Relaxed structures: Sc4InN5

Films of Sc4InN5 with (110) faces were cut to different thicknesses. Each has the bulk's composition, and bare surfaces. Indices refer to the conventional cell of the ordered crystal (I4/mmm). On the cubic axes of the simpler crystal in which Sc and In aren't told apart, (110) is of the type {100}. The in-plane lattice was held at the bulk's, and all atoms relaxed.

The (110) surface of Sc4InN5 (I4/mmm), 4.6 Å film, relaxed in PBE (VASP):
20
Lattice="4.5515 0 0 -2.2758 11.4494 0 0 0 15.2758" pbc="T T F"
N 0 0 6.431
In 2.276 0 6.487
Sc 0 2.308 6.571
N 2.276 2.372 6.585
N 0 4.589 6.57
Sc 2.276 4.597 6.576
Sc 0 6.853 6.576
N 2.276 6.861 6.57
N 0 9.077 6.585
Sc 2.276 9.141 6.571
Sc 2.276 2.308 8.704
N 0 2.372 8.691
Sc 0 4.597 8.7
N 2.276 4.589 8.706
N 0 6.861 8.706
Sc 2.276 6.853 8.7
Sc 0 9.141 8.704
N 2.276 9.077 8.691
In 0 0 8.789
N 2.276 0 8.844

The (110) surface of Sc4InN5 (I4/mmm), 6.8 Å film, relaxed in PBE (VASP):
30
Lattice="4.5515 0 0 -2.2758 11.4494 0 0 0 17.5515" pbc="T T F"
N 0 0 6.437
In 2.276 0 6.427
Sc 0 2.351 6.581
N 2.276 2.39 6.562
N 0 4.583 6.567
Sc 2.276 4.595 6.595
Sc 0 6.855 6.595
N 2.276 6.866 6.567
N 0 9.06 6.562
Sc 2.276 9.099 6.581
In 0 0 8.776
N 2.276 0 8.776
Sc 2.276 2.267 8.776
N 0 2.37 8.776
Sc 0 4.596 8.776
N 2.276 4.594 8.776
N 0 6.855 8.776
Sc 2.276 6.853 8.776
N 2.276 9.08 8.776
Sc 0 9.182 8.776
Sc 0 2.351 10.97
N 2.276 2.39 10.989
N 0 4.583 10.985
Sc 2.276 4.595 10.956
Sc 0 6.855 10.956
N 2.276 6.866 10.985
N 0 9.06 10.989
Sc 2.276 9.099 10.97
N 0 0 11.115
In 2.276 0 11.125

The (110) surface of Sc4InN5 (I4/mmm), 9.1 Å film, relaxed in PBE (VASP):
40
Lattice="4.5515 0 0 -2.2758 11.4494 0 0 0 19.8273" pbc="T T F"
N 0 0 6.403
In 2.276 0 6.409
Sc 0 2.364 6.58
N 2.276 2.388 6.575
N 0 4.59 6.576
Sc 2.276 4.605 6.603
Sc 0 6.845 6.603
N 2.276 6.859 6.576
N 0 9.061 6.575
Sc 2.276 9.085 6.58
In 0 0 8.719
N 2.276 0 8.784
Sc 2.276 2.286 8.769
N 0 2.373 8.754
Sc 0 4.59 8.794
N 2.276 4.591 8.775
N 0 6.859 8.775
Sc 2.276 6.86 8.794
N 2.276 9.076 8.754
Sc 0 9.164 8.769
N 0 0 11.044
Sc 2.276 4.59 11.033
Sc 0 6.86 11.033
In 2.276 0 11.108
Sc 0 2.286 11.058
N 2.276 2.373 11.073
N 0 4.591 11.052
N 2.276 6.859 11.052
N 0 9.076 11.073
Sc 2.276 9.164 11.058
Sc 2.276 2.364 13.248
Sc 0 4.605 13.224
Sc 2.276 6.845 13.224
Sc 0 9.085 13.248
N 0 2.388 13.252
N 2.276 4.59 13.251
N 0 6.859 13.251
N 2.276 9.061 13.252
In 0 0 13.419
N 2.276 0 13.425
